Relaxed structures: Pa3P4

In Pa3P4, one P atom in 16 was replaced by Cl, As or Se. All runs used one cell of 28 atoms, in which the atoms and the lattice relaxed.

Pa3P4 (I-43d), relaxed in r2SCAN:
{"group": "I-43d", "cell": {"a": 8.292}, "sites": [["P", "16c", 0.0788, 0.4212, 0.5788], ["Pa", "12b", 0, 0.25, 0.875]]}

Pa3P4 (I-43d), relaxed in PBEsol:
{"group": "I-43d", "cell": {"a": 8.186}, "sites": [["P", "16c", 0.0801, 0.4199, 0.5801], ["Pa", "12b", 0, 0.25, 0.875]]}

Pa3P4 (I-43d), relaxed in HSE06:
{"group": "I-43d", "cell": {"a": 8.205}, "sites": [["P", "16c", 0.0798, 0.4202, 0.5798], ["Pa", "12b", 0, 0.25, 0.875]]}

Pa3P4 (I-43d), relaxed in HSE12s:
{"group": "I-43d", "cell": {"a": 8.196}, "sites": [["P", "16c", 0.0799, 0.4201, 0.5799], ["Pa", "12b", 0, 0.25, 0.875]]}

Cl substituting for P in Pa3P4 (I-43d), 1 in 16, relaxed in r2SCAN:
{"group": "R3", "cell": {"a": 11.727, "c": 14.398}, "sites": [["Cl", "3a", 0, 0, 0.8219], ["P", "3a", 0, 0, 0.076], ["P", "3a", 0, 0, 0.3292], ["P", "3a", 0, 0, 0.5802], ["P", "9b", 0.1137, 0.3844, 0.8078], ["P", "9b", 0.1151, 0.7274, 0.0582], ["P", "9b", 0.1161, 0.3869, 0.3073], ["P", "9b", 0.1167, 0.7272, 0.5566], ["Pa", "9b", 0.0421, 0.8345, 0.2085], ["Pa", "9b", 0.0422, 0.2085, 0.4585], ["Pa", "9b", 0.0434, 0.2151, 0.9626], ["Pa", "9b", 0.0437, 0.8302, 0.7046]]}

Cl substituting for P in Pa3P4 (I-43d), 1 in 16, relaxed in PBEsol:
{"group": "R3", "cell": {"a": 11.577, "c": 14.188}, "sites": [["Cl", "3a", 0, 0, 0.8252], ["P", "3a", 0, 0, 0.0782], ["P", "3a", 0, 0, 0.3304], ["P", "3a", 0, 0, 0.581], ["P", "9b", 0.1133, 0.3858, 0.8071], ["P", "9b", 0.1141, 0.726, 0.0574], ["P", "9b", 0.1145, 0.726, 0.5566], ["P", "9b", 0.1147, 0.3875, 0.3068], ["Pa", "9b", 0.0418, 0.2086, 0.4585], ["Pa", "9b", 0.0422, 0.8344, 0.2084], ["Pa", "9b", 0.043, 0.2129, 0.9611], ["Pa", "9b", 0.0433, 0.8313, 0.7059]]}

Cl substituting for P in Pa3P4 (I-43d), 1 in 16, relaxed in HSE06:
{"group": "R3", "cell": {"a": 11.604, "c": 14.245}, "sites": [["Cl", "3a", 0, 0, 0.822], ["P", "3a", 0, 0, 0.0773], ["P", "3a", 0, 0, 0.3304], ["P", "3a", 0, 0, 0.5813], ["P", "9b", 0.1129, 0.3848, 0.8076], ["P", "9b", 0.1146, 0.7259, 0.058], ["P", "9b", 0.1159, 0.388, 0.3068], ["P", "9b", 0.1163, 0.7259, 0.5562], ["Pa", "9b", 0.0421, 0.2086, 0.4585], ["Pa", "9b", 0.0423, 0.8349, 0.2084], ["Pa", "9b", 0.0433, 0.2154, 0.9631], ["Pa", "9b", 0.0439, 0.8302, 0.7045]]}

As substituting for P in Pa3P4 (I-43d), 1 in 16, relaxed in r2SCAN:
{"group": "R3", "cell": {"a": 11.741, "c": 14.415}, "sites": [["As", "3a", 0, 0, 0.8288], ["P", "3a", 0, 0, 0.0783], ["P", "3a", 0, 0, 0.3289], ["P", "3a", 0, 0, 0.5791], ["P", "9b", 0.1138, 0.3854, 0.8076], ["P", "9b", 0.1146, 0.7277, 0.556], ["P", "9b", 0.1149, 0.3862, 0.3071], ["P", "9b", 0.115, 0.7282, 0.0576], ["Pa", "9b", 0.0416, 0.8337, 0.2084], ["Pa", "9b", 0.0421, 0.2084, 0.4584], ["Pa", "9b", 0.0425, 0.8306, 0.7061], ["Pa", "9b", 0.0426, 0.2113, 0.9605]]}

As substituting for P in Pa3P4 (I-43d), 1 in 16, relaxed in PBEsol:
{"group": "R3", "cell": {"a": 11.59, "c": 14.236}, "sites": [["As", "3a", 0, 0, 0.8297], ["P", "3a", 0, 0, 0.0797], ["P", "3a", 0, 0, 0.3303], ["P", "3a", 0, 0, 0.5803], ["P", "9b", 0.1129, 0.3861, 0.8074], ["P", "9b", 0.1141, 0.7258, 0.5553], ["P", "9b", 0.1143, 0.7265, 0.0573], ["P", "9b", 0.1143, 0.3871, 0.3067], ["Pa", "9b", 0.0414, 0.8335, 0.2085], ["Pa", "9b", 0.0421, 0.2085, 0.4585], ["Pa", "9b", 0.0428, 0.2114, 0.9606], ["Pa", "9b", 0.0429, 0.8307, 0.7058]]}

As substituting for P in Pa3P4 (I-43d), 1 in 16, relaxed in HSE06:
{"group": "R3", "cell": {"a": 11.618, "c": 14.263}, "sites": [["As", "3a", 0, 0, 0.8296], ["P", "3a", 0, 0, 0.0793], ["P", "3a", 0, 0, 0.33], ["P", "3a", 0, 0, 0.5802], ["P", "9b", 0.1132, 0.386, 0.8073], ["P", "9b", 0.114, 0.7263, 0.5555], ["P", "9b", 0.1143, 0.387, 0.3068], ["P", "9b", 0.1145, 0.7269, 0.0573], ["Pa", "9b", 0.0417, 0.8338, 0.2085], ["Pa", "9b", 0.0422, 0.2084, 0.4584], ["Pa", "9b", 0.0427, 0.8305, 0.706], ["Pa", "9b", 0.0428, 0.2116, 0.9606]]}

Se substituting for P in Pa3P4 (I-43d), 1 in 16, relaxed in r2SCAN:
{"group": "R3", "cell": {"a": 11.744, "c": 14.416}, "sites": [["P", "3a", 0, 0, 0.0776], ["P", "3a", 0, 0, 0.329], ["P", "3a", 0, 0, 0.5795], ["P", "9b", 0.1138, 0.385, 0.8077], ["P", "9b", 0.1141, 0.7276, 0.5562], ["P", "9b", 0.1152, 0.3864, 0.3073], ["P", "9b", 0.1153, 0.7282, 0.0577], ["Pa", "9b", 0.042, 0.8342, 0.2084], ["Pa", "9b", 0.0421, 0.2083, 0.4584], ["Pa", "9b", 0.0429, 0.2127, 0.9612], ["Pa", "9b", 0.043, 0.83, 0.7053], ["Se", "3a", 0, 0, 0.8273]]}

Se substituting for P in Pa3P4 (I-43d), 1 in 16, relaxed in PBEsol:
{"group": "R3", "cell": {"a": 11.593, "c": 14.229}, "sites": [["P", "3a", 0, 0, 0.0792], ["P", "3a", 0, 0, 0.3304], ["P", "3a", 0, 0, 0.5806], ["P", "9b", 0.1131, 0.386, 0.8073], ["P", "9b", 0.1133, 0.7259, 0.5557], ["P", "9b", 0.1145, 0.3872, 0.3068], ["P", "9b", 0.1145, 0.7265, 0.0573], ["Pa", "9b", 0.0419, 0.8341, 0.2085], ["Pa", "9b", 0.042, 0.2084, 0.4585], ["Pa", "9b", 0.0429, 0.2122, 0.9609], ["Pa", "9b", 0.0432, 0.8303, 0.7055], ["Se", "3a", 0, 0, 0.8285]]}

Se substituting for P in Pa3P4 (I-43d), 1 in 16, relaxed in HSE06:
{"group": "R3", "cell": {"a": 11.62, "c": 14.258}, "sites": [["P", "3a", 0, 0, 0.0787], ["P", "3a", 0, 0, 0.3301], ["P", "3a", 0, 0, 0.5806], ["P", "9b", 0.1131, 0.3856, 0.8072], ["P", "9b", 0.1135, 0.7262, 0.5559], ["P", "9b", 0.1147, 0.7268, 0.0574], ["P", "9b", 0.1147, 0.3873, 0.3068], ["Pa", "9b", 0.0421, 0.8344, 0.2084], ["Pa", "9b", 0.0422, 0.2083, 0.4584], ["Pa", "9b", 0.0429, 0.2128, 0.9614], ["Pa", "9b", 0.0431, 0.8301, 0.7053], ["Se", "3a", 0, 0, 0.8284]]}

Se substituting for P in Pa3P4 (I-43d), 1 in 16, relaxed in HSE12s:
{"group": "R3", "cell": {"a": 11.608, "c": 14.24}, "sites": [["P", "3a", 0, 0, 0.0787], ["P", "3a", 0, 0, 0.3301], ["P", "3a", 0, 0, 0.5807], ["P", "9b", 0.1131, 0.3856, 0.8072], ["P", "9b", 0.1135, 0.7261, 0.5558], ["P", "9b", 0.1147, 0.7266, 0.0574], ["P", "9b", 0.1147, 0.3874, 0.3068], ["Pa", "9b", 0.042, 0.8343, 0.2084], ["Pa", "9b", 0.0421, 0.2082, 0.4584], ["Pa", "9b", 0.0428, 0.213, 0.9615], ["Pa", "9b", 0.043, 0.83, 0.7052], ["Se", "3a", 0, 0, 0.8285]]}
